Relaxed structures: Ca3Au8

Hydrostatic pressure was applied to Ca3Au8. The atoms and the lattice relaxed at each pressure.

Ca3Au8 (Im-3m), unstable to distortion according to a learned potential, relaxed in PBEsol (GPAW):
{"group": "Im-3m", "cell": {"a": 9.87}, "sites": [["Au", "8c", 0.25, 0.25, 0.25], ["Au", "24h", 0, 0.338, 0.338], ["Ca", "12e", 0, 0, 0.2901]]}

Ca3Au8 (Im-3m), unstable to distortion according to a learned potential, relaxed in LDA (VASP):
{"group": "Im-3m", "cell": {"a": 9.728}, "sites": [["Au", "8c", 0.25, 0.25, 0.25], ["Au", "24h", 0, 0.3386, 0.3386], ["Ca", "12e", 0, 0, 0.289]]}

Ca3Au8 (Im-3m), at 1.5 GPa, relaxed in r2SCAN (VASP):
{"group": "Im-3m", "cell": {"a": 9.881}, "sites": [["Au", "8c", 0.25, 0.25, 0.25], ["Au", "24h", 0, 0.335, 0.335], ["Ca", "12e", 0, 0, 0.2911]]}

Ca3Au8 (Im-3m), at 1.5 GPa, relaxed in PBEsol (GPAW):
{"group": "Im-3m", "cell": {"a": 9.801}, "sites": [["Au", "8c", 0.25, 0.25, 0.25], ["Au", "24h", 0, 0.3405, 0.3405], ["Ca", "12e", 0, 0, 0.2859]]}

Ca3Au8 (Im-3m), at 3 GPa, relaxed in r2SCAN (VASP):
{"group": "Im-3m", "cell": {"a": 9.816}, "sites": [["Au", "8c", 0.25, 0.25, 0.25], ["Au", "24h", 0, 0.3375, 0.3375], ["Ca", "12e", 0, 0, 0.2873]]}

Ca3Au8 (Im-3m), at 3 GPa, relaxed in PBEsol (GPAW):
{"group": "Im-3m", "cell": {"a": 9.742}, "sites": [["Au", "8c", 0.25, 0.25, 0.25], ["Au", "24h", 0, 0.3424, 0.3424], ["Ca", "12e", 0, 0, 0.2827]]}

Ca3Au8 (Im-3m), at 4.5 GPa, relaxed in r2SCAN (VASP):
{"group": "Im-3m", "cell": {"a": 9.756}, "sites": [["Au", "8c", 0.25, 0.25, 0.25], ["Au", "24h", 0, 0.3397, 0.3397], ["Ca", "12e", 0, 0, 0.2841]]}

Ca3Au8 (Im-3m), at 4.5 GPa, relaxed in PBEsol (GPAW):
{"group": "Im-3m", "cell": {"a": 9.691}, "sites": [["Au", "8c", 0.25, 0.25, 0.25], ["Au", "24h", 0, 0.3438, 0.3438], ["Ca", "12e", 0, 0, 0.2803]]}

Ca3Au8 (Im-3m), at 6 GPa, relaxed in r2SCAN (VASP):
{"group": "Im-3m", "cell": {"a": 9.705}, "sites": [["Au", "8c", 0.25, 0.25, 0.25], ["Au", "24h", 0, 0.3414, 0.3414], ["Ca", "12e", 0, 0, 0.2816]]}

Ca3Au8 (Im-3m), at 6 GPa, relaxed in PBEsol (GPAW):
{"group": "Im-3m", "cell": {"a": 9.645}, "sites": [["Au", "8c", 0.25, 0.25, 0.25], ["Au", "24h", 0, 0.3448, 0.3448], ["Ca", "12e", 0, 0, 0.2783]]}

Ca3Au8 (Im-3m), at 6 GPa, relaxed in LDA (VASP):
{"group": "Im-3m", "cell": {"a": 9.528}, "sites": [["Au", "8c", 0.25, 0.25, 0.25], ["Au", "24h", 0, 0.3449, 0.3449], ["Ca", "12e", 0, 0, 0.2781]]}
